Crystal record: AgHg2BTe4 (I-4)

This crystal was built from AgHg2BSe4 (I-4) by replacing Se by Te.

Structure relaxed by r2SCAN in our DFT code. Relaxed separately: the hybrid HSE06 (our DFT code), PBEsol (our DFT code) and the machine-learned potential PET-OMat-S.

Computing times, on virtual CPUs of a shared AMD EPYC server
Method | k-points | One run
r2SCAN (our DFT code) | 7×7×7 | 3.2 min on 1 CPU
r2SCAN (VASP) | 7×7×7 | not given
PBEsol (our DFT code) | 7×7×7 | 95 s on 1 CPU
TASK (VASP) | 7×7×7 | not given
mBJ (VASP) | 7×7×7 | not given
r2SCANh (VASP) | 4×4×4 | not given
HSE06 (our DFT code) | 3×3×3 | 2.2 min on 1 CPU
PET-OMat-S | n/a | under 1 s on 1 CPU
One run is the wall time to compute the 8-atom cell from scratch, at fixed geometry with those k-points, plus any analysis of its bands, orbitals and charges, which differs between methods. Semilocal runs correct the energies, forces and stresses of HSE06 (our DFT code) for a coarse k-mesh, and a single run's time leaves them out.

Spin-orbit coupling is left out of the properties listed below, though the crystal holds Hg and Te. The HSE06 k-mesh is coarse, which can put its gap about 0.1 eV off.

The crystal is tetragonal (I-4). Its primitive cell in POSCAR format:
AgHg2BTe4
1.0
3.1194 -3.1194 6.0953
-3.1194 3.1194 6.0953
-3.1194 -3.1194 -6.0953
B Te Ag Hg
1 4 1 2
Direct
0.75 0.25 0.5
0.6584 0.1477 0.0817
0.8523 0.934 0.5107
0.066 0.5768 0.9183
0.4232 0.3416 0.4893
0 0 0
0.5 0.5 0
0.25 0.75 0.5

Ag has 4 Te at 2.76 Å; Hg has 4 Te at 2.83 to 2.91 Å; B has 4 Te at 2.30 Å.

Band gap (eV): r2SCAN gives 0.08, HSE06 gives 0.55, PBEsol gives 0.00
Formation energy (eV/atom): r2SCAN gives −0.015, HSE06 gives −0.074, PBEsol gives 0.038, PET-OMat-S gives 0.013
Volume per atom (Å³): r2SCAN gives 29.66, HSE06 gives 29.51, PBEsol gives 28.71, PET-OMat-S gives 30.55
Bulk modulus (GPa): PBEsol gives 52, PET-OMat-S gives 42
Harmonic-mean electron mass (m_e): HSE06 gives 0.058
Harmonic-mean hole mass (m_e): HSE06 gives 0.13
Shear modulus (GPa): PBEsol gives 18, PET-OMat-S gives 16
Debye temperature from elasticity (K): PBEsol gives 168, PET-OMat-S gives 162
Highest TO phonon at Γ (cm⁻¹): r2SCAN gives 487, PBEsol gives 497, PET-OMat-S gives 471

The r2SCAN gap is so narrow that the bands may be crossed or inverted.

At 0 K, r2SCAN finds no imaginary vibration at the zone centre.